Relaxed structures: Hg2Zn2SeTe3

In Hg2Zn2SeTe3, every Zn atom was replaced by Be, Mg or Mn. Each began in the structure of Hg2Zn2SeTe3, and the atoms and the lattice relaxed within its symmetry.

Hg2Be2SeTe3 (P3m1), relaxed in PBEsol (VASP):
{"group": "P3m1", "cell": {"a": 4.182, "c": 14.105}, "sites": [["Be", "1a", 0, 0, 0.7607], ["Be", "1c", "2/3", "1/3", 0.9872], ["Hg", "1a", 0, 0, 0.2524], ["Hg", "1c", "2/3", "1/3", 0.5124], ["Se", "1a", 0, 0, 0.4358], ["Te", "1a", 0, 0, 0.9343], ["Te", "1c", "2/3", "1/3", 0.1583], ["Te", "1c", "2/3", "1/3", 0.709]]}

Hg2Mn2SeTe3 (P3m1), spin-polarized, relaxed in r2SCAN (VASP):
{"group": "P3m1", "cell": {"a": 4.514, "c": 14.7}, "sites": [["Hg", "1a", 0, 0, 0.2575], ["Hg", "1c", "2/3", "1/3", 0.4947], ["Mn", "1a", 0, 0, 0.7492], ["Mn", "1c", "2/3", "1/3", 0.9982], ["Se", "1a", 0, 0, 0.4396], ["Te", "1a", 0, 0, 0.937], ["Te", "1c", "2/3", "1/3", 0.1845], ["Te", "1c", "2/3", "1/3", 0.6894]]}

Hg2Mn2SeTe3 (P3m1), held on the lattice of Hg2Zn2SeTe3, spin-polarized, relaxed in r2SCAN (VASP):
{"group": "P3m1", "cell": {"a": 4.405, "c": 14.563}, "sites": [["Hg", "1a", 0, 0, 0.259], ["Hg", "1c", "2/3", "1/3", 0.4957], ["Mn", "1a", 0, 0, 0.7499], ["Mn", "1c", "2/3", "1/3", 0.9988], ["Se", "1a", 0, 0, 0.4394], ["Te", "1a", 0, 0, 0.9358], ["Te", "1c", "2/3", "1/3", 0.183], ["Te", "1c", "2/3", "1/3", 0.6884]]}

Hg2Mn2SeTe3 (P3m1), held on the lattice of Hg2Zn2SeTe3, spin-polarized, relaxed in PBEsol (VASP):
{"group": "P3m1", "cell": {"a": 4.372, "c": 14.433}, "sites": [["Hg", "1a", 0, 0, 0.2583], ["Hg", "1c", "2/3", "1/3", 0.4973], ["Mn", "1a", 0, 0, 0.7513], ["Mn", "1c", "2/3", "1/3", 0.9966], ["Se", "1a", 0, 0, 0.4396], ["Te", "1a", 0, 0, 0.9363], ["Te", "1c", "2/3", "1/3", 0.179], ["Te", "1c", "2/3", "1/3", 0.6916]]}
